Relaxed structures: Cu2SiO4

In Cu2SiO4, a fraction x of the Si atoms was replaced by Ge. Every composition used one cell of 14 atoms with 2 of these sites, and the atoms and the lattice relaxed.

Cu2SiO4 (I41/amd), spin-polarized, relaxed in PBEsol (GPAW) (doubtful):
{"group": "I4_1/amd", "origin": 2, "cell": {"a": 5.434, "c": 10.001}, "sites": [["Cu", "8c", 0, 0, 0], ["O", "16h", 0, 0.0031, 0.7176], ["Si", "4b", 0, 0.25, 0.375]]}

Cu2GeO4 (I41/amd), relaxed in PBEsol (GPAW) (doubtful):
{"group": "I4_1/amd", "origin": 2, "cell": {"a": 5.583, "c": 9.855}, "sites": [["Cu", "8c", 0, 0, 0], ["Ge", "4b", 0, 0.25, 0.375], ["O", "16h", 0, 0.011, 0.7328]]}
